Relaxed structures from a DFT study of B on O's site in HfO2 (Pca21)

They can include metastable forms and reference structures, such as a clean host or a free molecule. Learned potentials proposed many of the starting structures, and made any amorphous part.

A periodic cell (BHf32O63, charge +4, atomic moments summing to 0.6 μB), relaxed in r2SCAN:
96
Lattice="10.4923 0 0 5.2462 -10.0601 0 5.2462 0 -10.1175" pbc="T T T"
Hf 15.898 -8.91 -10.108
Hf 13.307 -6.204 -10.112
Hf 15.922 -3.881 -10.103
Hf 13.213 -1.251 -10.104
Hf 8.043 -1.181 -10.103
O 14.532 -9.884 -8.817
O 17.177 -5.267 -8.812
O 11.909 -5.186 -8.847
O 9.268 -4.791 -8.847
O 14.518 -4.84 -8.842
O 11.914 -0.199 -8.815
O 6.646 -0.137 -8.847
O 9.397 -9.583 -8.347
O 16.427 -7.88 -8.278
O 11.085 -7.834 -8.33
O 8.722 -7.299 -8.33
O 13.76 -7.222 -8.305
O 5.956 -2.905 -8.291
O 11.21 -2.851 -8.327
O 8.542 -2.185 -8.293
O 13.854 -2.1 -8.311
B 9.779 -8.266 -7.823
Hf 15.517 -6.189 -7.556
Hf 10.407 -5.933 -7.644
Hf 7.673 -3.875 -7.554
Hf 12.966 -3.799 -7.581
Hf 10.273 -1.224 -7.562
Hf 12.975 -8.917 -7.522
Hf 5.13 -1.286 -7.494
Hf 17.948 -8.916 -7.431
O 9.67 -8.049 -6.4
O 6.395 -5.206 -6.29
O 11.674 -5.191 -6.29
O 9.063 -5.066 -6.306
O 14.292 -4.825 -6.305
O 6.375 -0.161 -6.272
O 11.593 -0.183 -6.253
O 14.25 -9.906 -6.247
O 12.339 -7.817 -5.787
O 14.984 -7.226 -5.785
O 7.117 -2.857 -5.786
O 12.37 -2.869 -5.799
O 9.726 -2.257 -5.794
O 7.083 -7.878 -5.715
O 4.501 -2.134 -5.749
Hf 7.888 -6.176 -4.98
Hf 13.297 -6.196 -5.017
Hf 10.652 -3.857 -4.985
Hf 5.365 -3.842 -5.022
Hf 8.029 -1.233 -4.989
Hf 13.185 -1.243 -4.987
Hf 10.798 -8.889 -4.869
Hf 15.824 -8.88 -4.942
O 9.287 -9.924 -3.897
O 6.625 -5.214 -3.77
O 11.886 -5.232 -3.766
O 9.237 -4.861 -3.789
O 14.515 -4.851 -3.766
O 11.899 -0.174 -3.759
O 14.539 -9.903 -3.668
O 6.701 -0.182 -3.737
O 8.718 -7.302 -3.447
O 13.861 -7.248 -3.258
O 11.222 -2.851 -3.258
O 6.005 -7.859 -3.216
O 11.281 -7.874 -3.172
O 5.968 -2.852 -3.249
O 3.334 -2.198 -3.221
O 8.597 -2.206 -3.224
Hf 7.743 -8.905 -2.57
Hf 5.061 -6.21 -2.489
Hf 10.328 -6.188 -2.496
Hf 7.7 -3.87 -2.51
Hf 12.951 -3.873 -2.491
Hf 5.07 -1.192 -2.521
Hf 10.33 -1.228 -2.461
Hf 13 -8.893 -2.416
O 9.094 -9.87 -1.286
O 6.465 -5.224 -1.25
O 9.094 -4.857 -1.263
O 1.256 -0.218 -1.278
O 11.719 -5.241 -1.239
O 3.835 -4.856 -1.241
O 6.46 -0.209 -1.235
O 14.353 -9.886 -1.067
O 7.163 -7.886 -0.753
O 12.403 -7.897 -0.66
O 4.528 -7.23 -0.727
O 9.762 -7.225 -0.739
O 1.903 -2.862 -0.705
O 7.147 -2.87 -0.731
O 4.532 -2.167 -0.719
O 9.768 -2.2 -0.681
Hf 5.516 -8.906 -0.117
Hf 13.278 -6.212 -0.008
Hf 5.404 -3.837 -0.032

A periodic cell (BHf32O63, charge -3), relaxed in r2SCAN:
96
Lattice="10.4923 0 0 5.2462 -10.0601 0 5.2462 0 -10.1175" pbc="T T T"
Hf 10.673 -8.879 -10.085
Hf 15.907 -8.877 -10.095
Hf 18.533 -6.204 -10.1
Hf 15.897 -3.854 -10.079
Hf 8.053 -1.165 -10.091
Hf 13.289 -1.206 -10.067
O 11.887 -5.201 -8.995
O 14.533 -4.895 -8.872
O 9.262 -4.778 -8.872
O 11.945 -0.143 -8.853
O 14.564 -9.904 -8.848
O 19.798 -9.851 -8.844
O 17.154 -5.214 -8.835
O 6.681 -0.184 -8.845
O 13.843 -7.255 -8.379
O 11.232 -2.78 -8.445
O 11.21 -7.906 -8.294
O 16.435 -7.878 -8.309
O 8.515 -7.205 -8.338
O 5.948 -2.87 -8.28
O 8.567 -2.165 -8.3
O 13.855 -2.151 -8.324
Hf 18.196 -8.863 -7.575
Hf 15.562 -6.19 -7.581
Hf 10.355 -6.148 -7.59
Hf 7.719 -3.871 -7.583
Hf 5.047 -1.192 -7.575
Hf 10.344 -1.209 -7.569
Hf 12.934 -8.859 -7.543
Hf 12.864 -3.968 -7.497
O 9.057 -9.895 -6.33
O 14.324 -9.879 -6.325
O 6.48 -5.253 -6.33
B 11.756 -5.303 -6.284
O 9 -4.872 -6.322
O 14.481 -4.753 -6.33
O 6.451 -0.225 -6.324
O 11.668 -0.138 -6.331
O 7.125 -7.89 -5.768
O 9.698 -7.318 -5.802
O 15.008 -7.215 -5.828
O 7.157 -2.867 -5.769
O 12.36 -2.69 -5.842
O 9.751 -2.187 -5.829
O 12.459 -8.02 -5.667
O 4.557 -2.141 -5.736
Hf 10.681 -8.889 -5.059
Hf 15.881 -8.878 -5.07
Hf 8.055 -6.223 -5.071
Hf 13.266 -6.146 -5.072
Hf 5.431 -3.869 -5.077
Hf 10.717 -3.915 -5.075
Hf 8.054 -1.184 -5.074
Hf 13.284 -1.154 -5.051
O 14.523 -9.877 -3.794
O 9.285 -9.849 -3.774
O 6.651 -5.225 -3.827
O 9.278 -4.875 -3.793
O 14.53 -4.826 -3.786
O 6.656 -0.228 -3.776
O 11.897 -0.175 -3.794
O 11.931 -5.217 -3.628
O 5.946 -7.884 -3.255
O 8.593 -2.186 -3.268
O 11.185 -7.897 -3.237
O 8.568 -7.203 -3.225
O 13.829 -7.224 -3.155
O 5.952 -2.863 -3.238
O 11.235 -2.828 -3.186
O 3.331 -2.16 -3.247
Hf 7.702 -3.873 -2.566
Hf 7.695 -8.883 -2.527
Hf 12.929 -8.896 -2.519
Hf 5.051 -6.207 -2.536
Hf 10.342 -6.189 -2.523
Hf 12.941 -3.834 -2.482
Hf 5.077 -1.172 -2.531
Hf 10.316 -1.176 -2.519
O 9.062 -9.863 -1.255
O 14.305 -9.881 -1.252
O 6.461 -5.214 -1.336
O 3.834 -4.854 -1.265
O 9.077 -4.829 -1.272
O 1.201 -0.188 -1.258
O 6.423 -0.176 -1.252
O 11.682 -5.208 -1.193
O 7.176 -2.842 -0.784
O 7.162 -7.887 -0.733
O 12.408 -7.881 -0.718
O 4.564 -7.188 -0.682
O 9.8 -7.206 -0.738
O 1.925 -2.858 -0.66
O 4.524 -2.174 -0.75
O 9.801 -2.17 -0.715
Hf 8.046 -6.202 -0.014
Hf 5.438 -3.856 -0.03

A periodic cell (BHf32O63, charge -1), relaxed in r2SCAN:
96
Lattice="10.4923 0 0 5.2462 -10.0601 0 5.2462 0 -10.1175" pbc="T T T"
Hf 10.681 -8.883 -10.069
Hf 13.288 -6.177 -10.075
Hf 10.677 -3.834 -10.069
Hf 13.287 -1.206 -10.055
O 14.533 -9.857 -8.875
O 17.16 -5.216 -8.943
O 14.567 -4.874 -8.911
O 9.273 -4.8 -8.852
O 6.67 -0.19 -8.856
O 11.916 -0.163 -8.858
O 19.787 -9.874 -8.848
O 11.901 -5.212 -8.746
O 5.951 -2.873 -8.35
O 16.467 -7.88 -8.341
O 8.563 -7.184 -8.289
O 13.837 -7.202 -8.295
O 11.208 -2.814 -8.324
O 8.572 -2.154 -8.325
O 11.204 -7.9 -8.25
O 13.814 -2.16 -8.249
Hf 15.614 -6.174 -7.655
Hf 12.944 -8.88 -7.576
Hf 18.21 -8.869 -7.583
Hf 7.705 -3.855 -7.633
Hf 5.058 -1.211 -7.588
Hf 10.329 -1.135 -7.622
Hf 10.356 -6.162 -7.485
Hf 12.868 -3.904 -7.361
O 6.499 -5.244 -6.364
O 14.501 -4.811 -6.363
O 9.1 -9.866 -6.332
O 14.346 -9.839 -6.345
O 8.991 -4.816 -6.321
O 6.46 -0.232 -6.332
O 11.707 -0.164 -6.339
O 15.14 -7.249 -5.866
B 11.724 -5.318 -5.888
O 9.722 -2.074 -5.858
O 7.177 -7.921 -5.757
O 7.154 -2.85 -5.796
O 12.505 -8.054 -5.657
O 9.734 -7.253 -5.715
O 12.339 -2.706 -5.72
O 4.537 -2.168 -5.749
Hf 10.687 -8.889 -5.052
Hf 15.927 -8.925 -5.062
Hf 13.501 -6.299 -5.116
Hf 8.023 -6.212 -5.073
Hf 5.454 -3.857 -5.083
Hf 8.009 -1.124 -5.091
Hf 13.31 -1.121 -5.052
Hf 10.486 -3.705 -5.035
O 11.784 -5.296 -4.236
O 9.282 -9.852 -3.776
O 14.509 -9.877 -3.797
O 6.625 -5.232 -3.793
O 9.216 -4.852 -3.791
O 14.509 -4.842 -3.811
O 6.643 -0.224 -3.771
O 11.888 -0.206 -3.782
O 8.601 -2.212 -3.31
O 5.929 -7.898 -3.235
O 11.182 -7.916 -3.208
O 8.525 -7.206 -3.223
O 13.822 -7.186 -3.172
O 5.943 -2.867 -3.238
O 11.179 -2.901 -3.177
O 3.323 -2.158 -3.224
Hf 10.261 -6.236 -2.577
Hf 12.952 -3.858 -2.594
Hf 7.679 -8.89 -2.505
Hf 12.933 -8.894 -2.514
Hf 5.08 -6.197 -2.497
Hf 7.679 -3.857 -2.532
Hf 5.076 -1.168 -2.516
Hf 10.297 -1.171 -2.505
O 11.711 -5.227 -1.448
O 9.06 -9.883 -1.267
O 14.31 -9.894 -1.257
O 3.835 -4.834 -1.282
O 9.073 -4.842 -1.283
O 1.191 -0.188 -1.256
O 6.441 -0.177 -1.256
O 6.462 -5.22 -1.218
O 7.175 -7.89 -0.687
O 12.427 -7.883 -0.709
O 4.572 -7.198 -0.688
O 9.78 -7.189 -0.732
O 1.942 -2.883 -0.749
O 7.172 -2.848 -0.736
O 4.556 -2.166 -0.702
O 9.787 -2.179 -0.71
Hf 10.666 -3.884 -0.065
Hf 10.671 -8.869 -0.004
Hf 13.336 -6.214 0
Hf 2.788 -1.188 -0.002

A periodic cell (BHf32O63, charge +1), relaxed in r2SCAN:
96
Lattice="10.4923 0 0 5.2462 -10.0601 0 5.2462 0 -10.1175" pbc="T T T"
Hf 10.682 -8.87 -10.078
Hf 13.278 -6.185 -10.072
Hf 10.654 -3.813 -10.096
Hf 13.276 -1.164 -10.109
O 14.52 -9.85 -8.881
O 19.771 -9.871 -8.854
O 17.142 -5.21 -8.907
O 9.267 -4.793 -8.865
O 14.534 -4.825 -8.867
O 6.66 -0.166 -8.852
O 11.901 -0.17 -8.864
O 11.904 -5.193 -8.728
O 5.931 -2.839 -8.361
O 16.474 -7.873 -8.322
O 8.611 -7.17 -8.251
O 13.824 -7.198 -8.287
O 11.2 -2.833 -8.312
O 8.562 -2.152 -8.33
O 13.796 -2.159 -8.286
O 11.204 -7.87 -8.241
Hf 12.961 -8.885 -7.567
Hf 18.213 -8.872 -7.599
Hf 15.575 -6.189 -7.628
Hf 10.335 -6.11 -7.616
Hf 7.658 -3.824 -7.609
Hf 5.081 -1.164 -7.605
Hf 10.312 -1.136 -7.63
Hf 12.948 -3.798 -7.518
O 14.383 -9.866 -6.36
O 9.142 -9.804 -6.316
O 6.392 -5.199 -6.331
O 14.289 -4.883 -6.32
O 8.934 -4.836 -6.334
O 6.464 -0.25 -6.333
O 11.757 -0.208 -6.335
O 9.729 -2.111 -5.869
O 7.287 -7.891 -5.768
O 15.152 -7.268 -5.839
O 7.12 -2.845 -5.78
O 4.481 -2.194 -5.82
O 12.339 -2.928 -5.731
O 12.57 -8.144 -5.616
O 10.205 -6.898 -5.572
B 11.334 -5.808 -5.54
Hf 15.956 -8.939 -5.059
Hf 13.476 -6.372 -5.05
Hf 5.385 -3.844 -5.053
Hf 13.296 -1.175 -5.072
Hf 8.029 -1.138 -5.096
Hf 10.729 -8.931 -5.015
Hf 7.974 -6.145 -5.034
Hf 10.456 -3.725 -4.983
O 11.738 -5.379 -4.137
O 9.274 -9.902 -3.808
O 14.53 -9.88 -3.81
O 6.624 -5.223 -3.78
O 14.5 -4.859 -3.778
O 9.197 -4.847 -3.758
O 6.637 -0.22 -3.791
O 11.903 -0.223 -3.789
O 5.947 -7.893 -3.255
O 8.562 -7.236 -3.282
O 3.325 -2.188 -3.264
O 8.608 -2.212 -3.322
O 11.178 -7.946 -3.167
O 5.934 -2.866 -3.241
O 11.19 -2.905 -3.177
O 13.831 -7.204 -3.14
Hf 12.951 -3.858 -2.554
Hf 7.684 -8.898 -2.52
Hf 12.939 -8.904 -2.508
Hf 10.247 -6.259 -2.527
Hf 5.083 -6.207 -2.473
Hf 7.676 -3.84 -2.51
Hf 5.063 -1.173 -2.517
Hf 10.312 -1.169 -2.508
O 11.71 -5.234 -1.407
O 9.07 -9.874 -1.279
O 14.326 -9.878 -1.267
O 9.063 -4.851 -1.259
O 3.825 -4.832 -1.264
O 1.198 -0.181 -1.258
O 6.456 -0.192 -1.264
O 6.451 -5.208 -1.207
O 7.163 -7.873 -0.713
O 12.43 -7.897 -0.688
O 4.564 -7.179 -0.656
O 9.769 -7.189 -0.705
O 1.933 -2.874 -0.747
O 7.158 -2.837 -0.727
O 4.535 -2.158 -0.716
O 9.769 -2.178 -0.725
Hf 10.658 -3.87 -0.053
Hf 10.671 -8.877 -0.002
Hf 13.299 -6.201 0.001
Hf 2.778 -1.17 -0.005

A periodic cell (BHf32O63, charge +3), relaxed in r2SCAN:
96
Lattice="10.4923 0 0 5.2462 -10.0601 0 5.2462 0 -10.1175" pbc="T T T"
Hf 10.673 -8.891 -10.116
Hf 13.285 -6.199 -10.085
Hf 10.679 -3.804 -10.099
Hf 8.049 -1.107 -10.096
O 19.782 -9.855 -8.851
O 14.506 -9.821 -8.862
O 17.124 -5.211 -8.925
O 9.232 -4.763 -8.889
O 14.526 -4.806 -8.864
O 11.894 -0.171 -8.864
O 11.894 -5.181 -8.758
O 6.665 -0.155 -8.843
O 11.207 -7.856 -8.32
O 16.453 -7.877 -8.311
O 8.556 -7.171 -8.291
O 13.829 -7.166 -8.282
O 5.935 -2.838 -8.331
O 11.21 -2.819 -8.298
O 8.583 -2.125 -8.303
O 13.832 -2.127 -8.302
Hf 10.276 -6.143 -7.746
Hf 18.193 -8.877 -7.594
Hf 12.942 -8.849 -7.619
Hf 15.592 -6.179 -7.631
Hf 7.672 -3.815 -7.629
Hf 12.999 -3.78 -7.618
Hf 5.101 -1.141 -7.591
Hf 10.315 -1.129 -7.607
O 9.095 -9.839 -6.307
O 14.314 -9.795 -6.321
O 6.446 -5.184 -6.338
O 9.072 -4.815 -6.343
O 14.313 -4.848 -6.325
O 11.731 -0.213 -6.326
O 6.476 -0.084 -6.314
O 7.236 -7.88 -5.769
O 15.106 -7.242 -5.795
O 12.377 -3.011 -5.776
O 7.151 -2.808 -5.808
O 4.521 -2.158 -5.803
O 9.793 -2.103 -5.788
O 12.254 -7.595 -5.725
O 9.961 -7.079 -5.663
B 11.265 -6.4 -5.595
Hf 10.554 -3.791 -5.057
Hf 13.273 -1.211 -5.084
Hf 8.059 -1.137 -5.071
Hf 10.619 -8.996 -4.971
Hf 15.966 -8.934 -5.035
Hf 7.988 -6.144 -5.044
Hf 5.446 -3.795 -5.049
Hf 13.632 -6.224 -4.937
O 11.605 -5.66 -4.344
O 9.253 -9.913 -3.796
O 14.537 -9.871 -3.797
O 6.654 -5.207 -3.777
O 9.235 -4.826 -3.78
O 6.655 -0.198 -3.809
O 11.903 -0.23 -3.796
O 14.539 -4.82 -3.746
O 8.57 -7.225 -3.284
O 5.971 -2.84 -3.253
O 3.348 -2.15 -3.289
O 8.617 -2.184 -3.289
O 11.16 -7.986 -3.159
O 5.963 -7.895 -3.24
O 13.873 -7.2 -3.176
O 11.249 -2.979 -3.244
Hf 7.692 -8.899 -2.522
Hf 12.946 -8.905 -2.501
Hf 10.261 -6.256 -2.53
Hf 7.714 -3.835 -2.508
Hf 5.091 -1.164 -2.511
Hf 10.33 -1.2 -2.532
Hf 5.145 -6.209 -2.43
Hf 13.048 -3.701 -2.351
O 11.743 -5.194 -1.456
O 9.109 -9.854 -1.266
O 14.358 -9.875 -1.274
O 9.079 -4.854 -1.26
O 1.233 -0.204 -1.262
O 6.484 -0.197 -1.266
O 6.482 -5.196 -1.205
O 3.871 -4.852 -1.244
O 4.486 -2.202 -0.78
O 7.171 -7.878 -0.73
O 12.427 -7.89 -0.715
O 4.567 -7.177 -0.651
O 9.787 -7.172 -0.693
O 1.923 -2.836 -0.659
O 7.163 -2.829 -0.707
O 9.781 -2.185 -0.748
Hf 10.681 -8.868 -0.006
Hf 13.278 -6.2 -0.025
Hf 10.64 -3.871 -0.043
Hf 8.05 -1.142 -0.002

A periodic cell (BHf32O63, charge -2, atomic moments summing to 0.8 μB), relaxed in r2SCAN:
96
Lattice="10.4923 0 0 5.2462 -10.0601 0 5.2462 0 -10.1175" pbc="T T T"
Hf 10.671 -8.893 -10.095
Hf 15.903 -8.878 -10.103
Hf 13.291 -6.198 -10.116
Hf 15.893 -3.856 -10.094
Hf 8.042 -1.171 -10.1
Hf 13.284 -1.201 -10.072
O 14.547 -9.889 -8.851
O 11.869 -5.219 -8.928
O 17.142 -5.218 -8.851
O 14.524 -4.88 -8.869
O 9.243 -4.785 -8.888
O 11.925 -0.16 -8.852
O 19.786 -9.868 -8.846
O 6.671 -0.19 -8.849
O 11.216 -2.797 -8.409
O 11.199 -7.92 -8.298
O 16.428 -7.887 -8.31
O 8.503 -7.204 -8.327
O 13.829 -7.234 -8.341
O 5.945 -2.867 -8.295
O 8.568 -2.163 -8.302
O 13.833 -2.17 -8.303
Hf 10.314 -6.183 -7.664
Hf 18.186 -8.877 -7.576
Hf 15.574 -6.187 -7.596
Hf 7.708 -3.865 -7.59
Hf 5.052 -1.191 -7.574
Hf 10.335 -1.186 -7.584
Hf 12.936 -8.87 -7.549
Hf 12.871 -3.923 -7.47
O 9.067 -9.879 -6.329
O 14.329 -9.876 -6.327
B 11.746 -5.343 -6.281
O 6.482 -5.244 -6.333
O 9.014 -4.854 -6.332
O 14.466 -4.776 -6.328
O 6.449 -0.217 -6.324
O 11.678 -0.149 -6.329
O 7.15 -7.894 -5.765
O 9.745 -7.263 -5.793
O 15.045 -7.213 -5.816
O 7.161 -2.858 -5.776
O 12.367 -2.705 -5.819
O 9.762 -2.169 -5.817
O 12.483 -8.021 -5.653
O 4.553 -2.15 -5.744
Hf 10.686 -8.872 -5.057
Hf 15.903 -8.888 -5.061
Hf 8.059 -6.212 -5.074
Hf 13.354 -6.185 -5.055
Hf 5.441 -3.863 -5.072
Hf 10.679 -3.852 -5.076
Hf 8.041 -1.168 -5.07
Hf 13.3 -1.143 -5.046
O 9.292 -9.854 -3.777
O 14.528 -9.877 -3.795
O 6.661 -5.223 -3.814
O 9.282 -4.857 -3.801
O 14.544 -4.839 -3.788
O 6.658 -0.223 -3.777
O 11.906 -0.176 -3.792
O 11.913 -5.235 -3.704
O 8.592 -2.184 -3.269
O 5.949 -7.886 -3.246
O 11.185 -7.904 -3.224
O 8.574 -7.201 -3.235
O 13.834 -7.216 -3.154
O 5.954 -2.863 -3.239
O 11.223 -2.835 -3.214
O 3.332 -2.17 -3.248
Hf 7.703 -3.867 -2.555
Hf 7.701 -8.877 -2.523
Hf 12.93 -8.897 -2.518
Hf 5.072 -6.207 -2.513
Hf 10.335 -6.192 -2.535
Hf 12.937 -3.851 -2.511
Hf 5.077 -1.173 -2.53
Hf 10.315 -1.174 -2.519
O 9.064 -9.869 -1.257
O 14.308 -9.88 -1.253
O 6.464 -5.211 -1.3
O 3.829 -4.851 -1.276
O 9.078 -4.834 -1.274
O 1.202 -0.191 -1.262
O 6.431 -0.183 -1.252
O 11.686 -5.211 -1.229
O 7.172 -2.846 -0.764
O 7.161 -7.885 -0.725
O 12.404 -7.886 -0.717
O 4.561 -7.185 -0.666
O 9.79 -7.201 -0.728
O 1.919 -2.861 -0.691
O 4.528 -2.172 -0.738
O 9.791 -2.172 -0.717
Hf 13.273 -6.201 -0.003
Hf 5.432 -3.847 -0.016

A periodic cell (BHf32O63, atomic moments summing to 0.7 μB), relaxed in r2SCAN:
96
Lattice="10.4923 0 0 5.2462 -10.0601 0 5.2462 0 -10.1175" pbc="T T T"
Hf 10.68 -8.88 -10.071
Hf 15.919 -8.877 -10.116
Hf 13.269 -6.181 -10.062
Hf 10.664 -3.826 -10.077
Hf 13.282 -1.193 -10.072
O 14.526 -9.853 -8.876
O 17.15 -5.214 -8.945
O 14.546 -4.847 -8.888
O 6.667 -0.182 -8.853
O 11.912 -0.161 -8.86
O 19.784 -9.878 -8.849
O 9.276 -4.808 -8.841
O 11.899 -5.203 -8.742
O 5.948 -2.865 -8.357
O 11.202 -7.876 -8.258
O 16.474 -7.876 -8.338
O 8.582 -7.178 -8.29
O 13.836 -7.193 -8.285
O 11.216 -2.811 -8.33
O 8.575 -2.157 -8.329
O 13.807 -2.169 -8.258
Hf 15.608 -6.174 -7.652
Hf 12.942 -8.874 -7.581
Hf 18.214 -8.871 -7.585
Hf 7.692 -3.848 -7.627
Hf 5.068 -1.2 -7.591
Hf 10.322 -1.134 -7.63
Hf 10.332 -6.151 -7.506
Hf 12.9 -3.871 -7.434
O 6.482 -5.237 -6.359
O 9.101 -9.867 -6.332
O 14.346 -9.835 -6.349
O 8.985 -4.814 -6.303
O 14.457 -4.825 -6.337
O 6.455 -0.217 -6.331
O 11.722 -0.194 -6.34
O 15.158 -7.259 -5.86
O 9.732 -2.066 -5.86
O 7.196 -7.929 -5.761
B 11.72 -5.31 -5.828
O 7.149 -2.841 -5.805
O 4.531 -2.177 -5.767
O 12.498 -8.029 -5.671
O 9.775 -7.212 -5.732
O 12.355 -2.802 -5.713
Hf 10.675 -8.888 -5.054
Hf 15.94 -8.944 -5.062
Hf 13.533 -6.338 -5.092
Hf 8.017 -6.217 -5.063
Hf 5.447 -3.857 -5.073
Hf 13.305 -1.152 -5.064
Hf 8.007 -1.12 -5.096
Hf 10.434 -3.678 -4.981
O 11.833 -5.242 -4.314
O 9.28 -9.867 -3.792
O 14.509 -9.881 -3.799
O 6.641 -5.23 -3.787
O 9.232 -4.878 -3.763
O 14.532 -4.857 -3.792
O 6.646 -0.211 -3.777
O 11.89 -0.221 -3.787
O 8.621 -2.238 -3.345
O 5.931 -7.903 -3.245
O 11.187 -7.899 -3.221
O 8.528 -7.229 -3.234
O 13.827 -7.192 -3.168
O 5.953 -2.859 -3.243
O 11.186 -2.896 -3.165
O 3.331 -2.164 -3.235
Hf 12.966 -3.847 -2.577
Hf 7.675 -8.906 -2.509
Hf 12.934 -8.894 -2.513
Hf 10.235 -6.268 -2.524
Hf 5.094 -6.205 -2.485
Hf 7.678 -3.858 -2.522
Hf 5.075 -1.166 -2.521
Hf 10.301 -1.167 -2.503
O 11.708 -5.226 -1.465
O 9.066 -9.879 -1.271
O 14.309 -9.891 -1.261
O 3.833 -4.831 -1.269
O 9.06 -4.849 -1.26
O 1.191 -0.19 -1.254
O 6.447 -0.18 -1.259
O 6.455 -5.215 -1.21
O 7.168 -7.885 -0.697
O 12.417 -7.88 -0.714
O 4.564 -7.199 -0.685
O 9.769 -7.191 -0.713
O 1.942 -2.883 -0.747
O 7.165 -2.842 -0.738
O 4.549 -2.162 -0.709
O 9.775 -2.18 -0.718
Hf 10.663 -3.877 -0.066
Hf 13.327 -6.212 -0.006
Hf 2.785 -1.182 -0.004

A periodic cell (BHf32O63, charge +2, atomic moments summing to 0.7 μB), relaxed in r2SCAN:
96
Lattice="10.4923 0 0 5.2462 -10.0601 0 5.2462 0 -10.1175" pbc="T T T"
Hf 10.681 -8.878 -10.092
Hf 13.276 -6.193 -10.067
Hf 10.666 -3.81 -10.095
Hf 8.035 -1.146 -10.107
O 19.771 -9.862 -8.857
O 14.517 -9.845 -8.877
O 17.135 -5.215 -8.908
O 9.257 -4.791 -8.876
O 14.53 -4.813 -8.861
O 11.898 -0.175 -8.863
O 6.658 -0.164 -8.847
O 11.901 -5.195 -8.715
O 5.931 -2.84 -8.353
O 11.199 -7.864 -8.256
O 16.467 -7.88 -8.309
O 8.591 -7.172 -8.263
O 13.822 -7.188 -8.267
O 11.205 -2.835 -8.299
O 8.569 -2.146 -8.315
O 13.807 -2.139 -8.297
Hf 10.295 -6.131 -7.675
Hf 12.955 -8.879 -7.572
Hf 18.207 -8.879 -7.595
Hf 15.58 -6.189 -7.627
Hf 7.657 -3.822 -7.611
Hf 12.976 -3.774 -7.559
Hf 5.091 -1.155 -7.608
Hf 10.315 -1.131 -7.628
O 9.139 -9.816 -6.315
O 14.372 -9.849 -6.349
O 6.393 -5.193 -6.326
O 14.259 -4.898 -6.325
O 8.969 -4.84 -6.343
O 6.471 -0.232 -6.325
O 11.757 -0.216 -6.331
O 7.28 -7.895 -5.762
O 15.152 -7.251 -5.802
O 7.128 -2.846 -5.779
O 4.478 -2.203 -5.829
O 9.747 -2.105 -5.848
O 12.336 -2.969 -5.738
O 12.519 -8.051 -5.649
O 10.129 -6.95 -5.583
B 11.194 -5.93 -5.487
Hf 13.296 -1.184 -5.076
Hf 8.035 -1.145 -5.092
Hf 10.712 -8.962 -5.006
Hf 15.961 -8.945 -5.046
Hf 13.505 -6.361 -5.031
Hf 7.965 -6.146 -5.028
Hf 5.39 -3.836 -5.042
Hf 10.478 -3.7 -4.969
O 11.659 -5.52 -4.165
O 9.269 -9.908 -3.81
O 14.528 -9.885 -3.807
O 6.621 -5.225 -3.771
O 14.487 -4.862 -3.776
O 9.2 -4.847 -3.763
O 6.646 -0.221 -3.796
O 11.9 -0.236 -3.79
O 8.556 -7.229 -3.268
O 3.336 -2.174 -3.269
O 8.631 -2.226 -3.329
O 11.164 -7.976 -3.154
O 5.95 -7.904 -3.241
O 13.845 -7.21 -3.166
O 5.943 -2.863 -3.24
O 11.213 -2.939 -3.184
Hf 7.688 -8.904 -2.519
Hf 12.94 -8.904 -2.508
Hf 10.245 -6.267 -2.512
Hf 5.097 -6.212 -2.463
Hf 7.685 -3.846 -2.505
Hf 13 -3.8 -2.467
Hf 5.075 -1.167 -2.512
Hf 10.318 -1.173 -2.508
O 11.724 -5.223 -1.415
O 9.089 -9.866 -1.276
O 14.344 -9.879 -1.274
O 9.068 -4.857 -1.255
O 3.85 -4.837 -1.253
O 1.215 -0.193 -1.257
O 6.474 -0.199 -1.264
O 6.461 -5.212 -1.198
O 7.169 -7.881 -0.708
O 12.429 -7.897 -0.697
O 4.561 -7.182 -0.656
O 9.775 -7.183 -0.678
O 1.943 -2.865 -0.714
O 7.165 -2.839 -0.717
O 4.529 -2.168 -0.728
O 9.776 -2.182 -0.732
Hf 10.679 -8.88 -0.001
Hf 13.288 -6.201 -0.011
Hf 10.654 -3.873 -0.047
Hf 8.038 -1.152 -0.001
